Relaxed structures: Na2Te3Mo3O16

One point defect at a time was put into Na2Te3Mo3O16: O vacancy (site 1 of 8); O vacancy (site 6 of 8); Li interstitial. The perfect cell has 24 atoms. Its lattice was held, and the atoms relaxed.

Na2Te3Mo3O16 (C2), relaxed in r2SCAN:
{"group": "C2", "cell": {"a": 10.381, "b": 11.284, "c": 7.304, "beta": 127.85}, "sites": [["Mo", "2a", 0, 0.5129, 0], ["Mo", "4c", 0.2269, 0.674, 0.479], ["Na", "2a", 0, 0.0166, 0], ["Na", "2b", 0, 0.4156, 0.5], ["O", "4c", 0.0274, 0.6672, 0.8388], ["O", "4c", 0.053, 0.4195, 0.8675], ["O", "4c", 0.0631, 0.1765, 0.3253], ["O", "4c", 0.0978, 0.9031, 0.8425], ["O", "4c", 0.1621, 0.8108, 0.569], ["O", "4c", 0.1871, 0.5708, 0.6121], ["O", "4c", 0.2152, 0.5601, 0.2638], ["O", "4c", 0.2412, 0.8018, 0.265], ["Te", "2b", 0, 0.9246, 0.5], ["Te", "4c", 0.2194, 0.7622, 0.0004]]}

Na2Te3Mo3O16 (C2), relaxed in PBEsol:
{"group": "C2", "cell": {"a": 10.238, "b": 11.253, "c": 7.278, "beta": 128.43}, "sites": [["Mo", "2a", 0, 0.5126, 0], ["Mo", "4c", 0.2306, 0.6758, 0.4822], ["Na", "2a", 0, 0.0178, 0], ["Na", "2b", 0, 0.4193, 0.5], ["O", "4c", 0.0251, 0.6647, 0.8358], ["O", "4c", 0.0531, 0.1766, 0.322], ["O", "4c", 0.0563, 0.4173, 0.8707], ["O", "4c", 0.0951, 0.9042, 0.8424], ["O", "4c", 0.1667, 0.8104, 0.5754], ["O", "4c", 0.1947, 0.5709, 0.6199], ["O", "4c", 0.2204, 0.5582, 0.2681], ["O", "4c", 0.2437, 0.8009, 0.2677], ["Te", "2b", 0, 0.9289, 0.5], ["Te", "4c", 0.2232, 0.7626, 0.001]]}

Na2Te3Mo3O16 (C2), relaxed in r2SCAN+rVV10:
{"group": "C2", "cell": {"a": 10.26, "b": 11.144, "c": 7.236, "beta": 127.95}, "sites": [["Mo", "2a", 0, 0.5112, 0], ["Mo", "4c", 0.2289, 0.6748, 0.4824], ["Na", "2a", 0, 0.021, 0], ["Na", "2b", 0, 0.4152, 0.5], ["O", "4c", 0.0258, 0.6661, 0.8364], ["O", "4c", 0.0533, 0.4163, 0.8656], ["O", "4c", 0.0576, 0.1748, 0.3213], ["O", "4c", 0.0967, 0.905, 0.8435], ["O", "4c", 0.1643, 0.8127, 0.5722], ["O", "4c", 0.1895, 0.5701, 0.6179], ["O", "4c", 0.2183, 0.5581, 0.2655], ["O", "4c", 0.2433, 0.8018, 0.2672], ["Te", "2b", 0, 0.9301, 0.5], ["Te", "4c", 0.2213, 0.7623, 0.9998]]}

A neutral O vacancy (site 1 of 8) in Na2Te3Mo3O16 (C2), 24-atom cell, relaxed in r2SCAN:
23
Lattice="-4.4933 0 5.7587 5.1905 -5.6418 0.0104 5.1905 5.6418 0.0104" pbc="T T T"
Te 2.881 2.927 0.026
Mo 5.194 0.128 0.088
O 4.186 -1.003 0.866
O 4.147 1.831 0.934
O 3.44 4.494 0.935
O 1.117 -2.225 1.472
O 6.334 0.793 1.479
O 4.566 -3.882 1.741
O 1.463 3.608 2.509
O 1.777 0.953 2.621
Na 2.961 -1.006 2.848
Mo 5.43 2.077 2.782
Te 2.9 4.817 2.931
Mo 0.484 2.001 3.018
O 4.222 3.469 3.321
O 4.555 0.742 3.466
O 1.557 -3.494 3.882
O 4.562 -2.287 4.251
O -0.255 0.738 4.306
O 2.385 4.575 4.847
O 1.93 -0.776 5.01
Na 5.663 0.158 5.564
Te 2.645 2.767 5.645

A neutral O vacancy (site 1 of 8) in Na2Te3Mo3O16 (C2), 24-atom cell, relaxed in PBEsol:
23
Lattice="-4.4831 0 5.7329 5.1186 -5.6266 -0.0365 5.1186 5.6266 -0.0365" pbc="T T T"
Mo 5.111 0.129 0.03
Te 2.803 2.945 -0.003
O 4.104 -1.012 0.802
O 4.085 1.809 0.894
O 3.42 4.508 0.903
O 6.28 0.788 1.408
O 1.097 -2.233 1.455
O 4.416 -3.864 1.656
O 1.408 3.597 2.43
O 1.706 0.946 2.576
Mo 5.344 2.08 2.713
Na 2.889 -0.994 2.769
Te 2.838 4.847 2.877
Mo 0.426 2.02 2.968
O 4.148 3.446 3.285
O 4.483 0.721 3.38
O 1.565 -3.51 3.858
O 4.452 -2.279 4.146
O -0.333 0.726 4.236
O 2.299 4.565 4.787
O 1.873 -0.794 4.941
Na 5.565 0.176 5.472
Te 2.559 2.731 5.546

A neutral O vacancy (site 1 of 8) in Na2Te3Mo3O16 (C2), 24-atom cell, relaxed in r2SCAN+rVV10:
23
Lattice="-4.451 0 5.7046 5.1301 -5.572 0.0013 5.1301 5.572 0.0013" pbc="T T T"
Te 2.823 2.903 0.029
Mo 5.129 0.106 0.072
O 4.129 -1.03 0.852
O 4.104 1.8 0.923
O 3.422 4.466 0.92
O 1.122 -2.197 1.466
O 6.281 0.76 1.461
O 4.462 -3.822 1.695
O 1.741 0.93 2.549
O 1.443 3.588 2.465
Na 2.905 -1.018 2.8
Mo 5.361 2.048 2.759
Te 2.869 4.819 2.896
Mo 0.463 1.992 2.965
O 4.18 3.449 3.298
O 4.472 0.718 3.435
O 1.56 -3.493 3.867
O 4.491 -2.254 4.19
O -0.281 0.709 4.245
O -2.785 -1.03 4.804
O 1.916 -0.8 4.941
Na 5.616 0.2 5.516
Te 2.617 2.724 5.567

A neutral O vacancy (site 1 of 8) in Na2Te3Mo3O16 (C2), 24-atom cell, relaxed in HSE06:
23
Lattice="-4.5212 0 5.7716 5.237 -5.7138 0.0216 5.237 5.7138 0.0216" pbc="T T T"
Te 2.941 2.946 0.021
Mo 5.243 0.166 0.106
O 4.243 -0.96 0.868
O 4.178 1.859 0.941
O 3.451 4.505 0.942
O 1.089 -2.257 1.465
O 6.369 0.846 1.486
O 4.667 -3.935 1.779
O 1.492 3.614 2.535
O 1.793 0.976 2.668
Mo 5.488 2.108 2.789
Na 3.011 -0.978 2.87
Mo 0.507 2.011 3.048
Te 2.928 4.795 2.953
O 4.251 3.481 3.329
O 4.635 0.783 3.482
O 1.545 -3.485 3.865
O 4.636 -2.33 4.28
O -0.23 0.78 4.341
O 2.416 4.59 4.858
O 1.932 -0.73 5.049
Na 5.705 0.091 5.59
Te 2.658 2.802 5.685

A neutral O vacancy (site 6 of 8) in Na2Te3Mo3O16 (C2), 24-atom cell, spin-polarized, relaxed in r2SCAN:
23
Lattice="-4.4933 0 5.7587 5.1905 -5.6418 0.0104 5.1905 5.6418 0.0104" pbc="T T T"
Mo 5.22 0.202 0.113
Na 0.187 0.156 0.275
O 4.23 -1.071 0.718
O 3.542 4.512 0.952
O 4.2 1.599 1.231
O 6.554 0.798 1.379
O 1.492 -2.204 1.602
O 4.34 -3.705 1.883
O 1.547 0.91 2.204
Mo 5.508 2.127 2.467
O 1.456 3.605 2.518
Na 3.045 -0.72 2.729
Te 2.907 4.774 2.949
Mo 0.435 1.96 3.021
O 4.181 3.423 3.339
O 5.845 1.384 3.99
O 4.422 -2.131 4.147
O -0.282 0.686 4.221
O 2.088 -0.95 4.907
O 1.654 1.982 4.876
O -2.71 -1.102 4.956
Te 3.275 -2.307 5.587
Te 3.092 2.894 5.707

A neutral O vacancy (site 6 of 8) in Na2Te3Mo3O16 (C2), 24-atom cell, spin-polarized, relaxed in PBEsol (doubtful):
23
Lattice="-4.4831 0 5.7329 5.1186 -5.6266 -0.0365 5.1186 5.6266 -0.0365" pbc="T T T"
Mo 5.165 0.189 0.027
Na 0.178 0.166 0.266
O 4.113 -1.036 0.674
O 3.526 4.508 0.942
O 4.131 1.651 1.095
O 6.457 0.809 1.319
O 1.464 -2.189 1.607
O 4.196 -3.695 1.799
O 1.519 0.945 2.116
Mo 5.41 2.16 2.376
O 1.382 3.618 2.429
Na 2.976 -0.708 2.723
Te 2.835 4.81 2.903
Mo 0.395 1.979 2.961
O 4.065 3.376 3.313
O 5.759 1.387 3.891
O 4.331 -2.178 4.092
O -0.309 0.628 4.122
O 1.613 1.933 4.772
O -2.751 -1.093 4.935
O 1.992 -0.994 4.879
Te 3.21 -2.383 5.568
Te 3.06 2.892 5.609

A neutral O vacancy (site 6 of 8) in Na2Te3Mo3O16 (C2), 24-atom cell, spin-polarized, relaxed in r2SCAN+rVV10:
23
Lattice="-4.451 0 5.7046 5.1301 -5.572 0.0013 5.1301 5.572 0.0013" pbc="T T T"
Mo 5.161 0.182 0.094
Na 0.179 0.158 0.281
O 4.148 -1.074 0.717
O 3.509 4.459 0.939
O 4.137 1.605 1.191
O 6.494 0.788 1.353
O 1.488 -2.16 1.595
O 4.256 -3.679 1.833
O 1.544 0.904 2.15
Mo 5.442 2.118 2.441
O 1.419 3.59 2.463
Na 3.026 -0.699 2.724
Te 2.862 4.772 2.917
Mo 0.423 1.944 2.971
O 4.12 3.395 3.321
O 5.781 1.359 3.958
O 4.378 -2.119 4.102
O -0.307 0.649 4.156
O 2.037 -0.981 4.848
O 1.632 1.942 4.803
O -2.703 -1.07 4.912
Te 3.237 -2.332 5.546
Te 3.08 2.861 5.634

A neutral O vacancy (site 6 of 8) in Na2Te3Mo3O16 (C2), 24-atom cell, spin-polarized, relaxed in HSE06 (doubtful):
23
Lattice="-4.5212 0 5.7716 5.237 -5.7138 0.0216 5.237 5.7138 0.0216" pbc="T T T"
Mo 5.277 0.232 0.133
Na 0.175 0.137 0.25
O 4.325 -1.055 0.705
O 3.556 4.551 0.965
O 4.256 1.59 1.259
O 6.602 0.822 1.399
O 1.485 -2.258 1.606
O 4.433 -3.721 1.924
O 1.543 0.928 2.244
Mo 5.552 2.127 2.479
O 1.494 3.616 2.561
Na 3.067 -0.722 2.717
Te 2.945 4.761 2.965
Mo 0.453 1.977 3.051
O 4.229 3.446 3.344
O 5.859 1.397 3.993
O 4.456 -2.144 4.165
O -0.258 0.743 4.254
O 2.148 -0.91 4.932
O 1.681 2.019 4.912
O -2.709 -1.15 4.97
Te 3.3 -2.278 5.586
Te 3.09 2.927 5.754

A neutral Li interstitial in Na2Te3Mo3O16 (C2), 24-atom cell, spin-polarized, relaxed in r2SCAN:
25
Lattice="-4.4933 0 5.7587 5.1905 -5.6418 0.0104 5.1905 5.6418 0.0104" pbc="T T T"
Na 5.207 -5.422 0.031
O 4.205 1.784 0.839
O 4.028 -1.021 0.861
O 3.523 4.448 0.894
O 1.269 -2.402 1.502
O 6.182 0.455 1.644
O 4.363 -3.755 1.846
O 1.541 0.753 2.049
O 1.487 3.467 2.466
Li 5.065 -1.021 2.609
Mo 5.384 1.811 2.752
Na 2.572 -1.068 2.862
Te 2.954 4.678 2.872
Mo 0.487 1.775 2.954
O 4.204 3.316 3.306
O 4.326 0.602 3.489
O 1.441 -3.712 3.926
O 4.531 -2.312 4.139
O -0.342 0.484 4.105
O 1.677 1.783 4.784
O 2.358 4.472 4.851
O 1.9 -0.978 5.025
Mo 0.697 0.053 5.735
Te -1.562 2.898 5.708
Te 2.958 2.886 5.73

A neutral Li interstitial in Na2Te3Mo3O16 (C2), 24-atom cell, spin-polarized, relaxed in PBEsol:
25
Lattice="-4.4831 0 5.7329 5.1186 -5.6266 -0.0365 5.1186 5.6266 -0.0365" pbc="T T T"
O 3.949 -1.06 0.785
O 4.143 1.748 0.807
O 3.499 4.442 0.863
O 1.248 -2.4 1.485
O 6.111 0.442 1.567
O 4.195 -3.759 1.786
O 1.458 0.754 1.966
O 1.434 3.441 2.392
Li 4.982 -0.996 2.552
Mo 5.321 1.83 2.677
Na 2.508 -1.018 2.816
Te 2.913 4.712 2.827
Mo 0.446 1.804 2.897
O 4.137 3.299 3.292
O 4.268 0.604 3.431
O 1.479 -3.707 3.883
O 4.416 -2.302 4.038
O -0.413 0.468 4.056
O 1.597 1.745 4.694
O 2.258 4.472 4.776
O 1.83 -1.01 4.973
Te 2.914 2.884 5.644
Na 0.615 -5.405 5.674
Mo 0.626 0.052 5.657
Te -1.63 2.896 5.655

A neutral Li interstitial in Na2Te3Mo3O16 (C2), 24-atom cell, spin-polarized, relaxed in r2SCAN+rVV10:
25
Lattice="-4.451 0 5.7046 5.1301 -5.572 0.0013 5.1301 5.572 0.0013" pbc="T T T"
Na 5.15 -5.334 0.017
O 3.944 -1.065 0.843
O 4.156 1.758 0.84
O 3.488 4.425 0.866
O 1.277 -2.387 1.497
O 6.104 0.425 1.65
O 4.289 -3.727 1.804
O 1.518 0.712 1.997
O 1.485 3.418 2.422
Li 4.991 -1.017 2.568
Mo 5.308 1.794 2.731
Na 2.554 -1.07 2.832
Te 2.923 4.695 2.835
Mo 0.496 1.762 2.906
O 4.193 3.327 3.253
O 4.238 0.612 3.476
O 1.431 -3.696 3.919
O 4.458 -2.271 4.072
O -0.397 0.475 4.056
O 1.645 1.755 4.717
O 2.32 4.434 4.793
O 1.869 -1.004 4.965
Te -1.577 2.87 5.65
Mo 0.669 0.045 5.65
Te 2.97 2.865 5.671

A neutral Li interstitial in Na2Te3Mo3O16 (C2), 24-atom cell, spin-polarized, relaxed in HSE06:
25
Lattice="-4.5212 0 5.7716 5.237 -5.7138 0.0216 5.237 5.7138 0.0216" pbc="T T T"
Na 0.09 0.157 0.088
O 4.251 1.831 0.846
O 4.089 -0.994 0.865
O 3.54 4.485 0.906
O 1.302 -2.469 1.528
O 6.218 0.48 1.699
O 4.455 -3.742 1.887
O 1.521 0.788 2.101
Li 5.129 -1.06 2.525
O 1.519 3.497 2.495
Na 2.596 -1.048 2.836
Mo 5.389 1.791 2.772
Te 2.977 4.671 2.892
Mo 0.483 1.809 2.998
O 4.259 3.339 3.274
O 4.325 0.627 3.469
O 1.336 -3.803 3.972
O -0.354 0.56 4.12
O 4.631 -2.331 4.184
O 1.721 1.823 4.827
O 2.419 4.479 4.873
O 1.903 -0.958 5.024
Mo 0.739 0.083 5.728
Te -1.518 2.938 5.723
Te 2.992 2.912 5.778
